Relaxed structures: InGa2AlO6

A uniaxial stress strained InGa2AlO6 along [0001]. Positive strain is tensile. Indices refer to the conventional cell of the ordered crystal (R3). The atoms and the rest of the lattice relaxed, so that the only stress is the imposed one.

InGa2AlO6 (R3), -3% uniaxial strain along [0001], relaxed in PBEsol (Quantum ESPRESSO):
{"group": "R3", "cell": {"a": 5.101, "c": 13.165}, "sites": [["Al", "3a", 0, 0, 0.6506], ["Ga", "3a", 0, 0, 0.1424], ["Ga", "3a", 0, 0, 0.356], ["In", "3a", 0, 0, 0.8699], ["O", "9b", 0.0115, 0.7014, 0.7436], ["O", "9b", 0.0166, 0.3948, 0.9167]]}

InGa2AlO6 (R3), -1.5% uniaxial strain along [0001], relaxed in PBEsol (Quantum ESPRESSO):
{"group": "R3", "cell": {"a": 5.082, "c": 13.369}, "sites": [["Al", "3a", 0, 0, 0.3488], ["Ga", "3a", 0, 0, 0.6451], ["Ga", "3a", 0, 0, 0.8573], ["In", "3a", 0, 0, 0.1316], ["O", "9b", 0.0343, 0.6777, 0.9229], ["O", "9b", 0.0613, 0.3497, 0.4162]]}

InGa2AlO6 (R3), +1.5% uniaxial strain along [0001], relaxed in PBEsol (Quantum ESPRESSO):
{"group": "R3", "cell": {"a": 5.049, "c": 13.776}, "sites": [["Al", "3a", 0, 0, 0.6522], ["Ga", "3a", 0, 0, 0.1432], ["Ga", "3a", 0, 0, 0.3528], ["In", "3a", 0, 0, 0.8657], ["O", "9b", 0.0101, 0.7, 0.744], ["O", "9b", 0.016, 0.3939, 0.918]]}

InGa2AlO6 (R3), +3% uniaxial strain along [0001], relaxed in PBEsol (Quantum ESPRESSO):
{"group": "R3", "cell": {"a": 5.034, "c": 13.979}, "sites": [["Al", "3a", 0, 0, 0.3473], ["Ga", "3a", 0, 0, 0.6482], ["Ga", "3a", 0, 0, 0.8568], ["In", "3a", 0, 0, 0.1355], ["O", "9b", 0.0327, 0.6763, 0.9225], ["O", "9b", 0.0599, 0.349, 0.4149]]}

InGa2AlO6 (R3), +3% uniaxial strain along [0001], other dimensions held, relaxed in PBEsol (Quantum ESPRESSO):
{"group": "R3", "cell": {"a": 5.065, "c": 13.979}, "sites": [["Al", "3a", 0, 0, 0.6523], ["Ga", "3a", 0, 0, 0.1429], ["Ga", "3a", 0, 0, 0.3518], ["In", "3a", 0, 0, 0.8646], ["O", "9b", 0.0095, 0.6995, 0.7442], ["O", "9b", 0.0161, 0.3928, 0.9186]]}
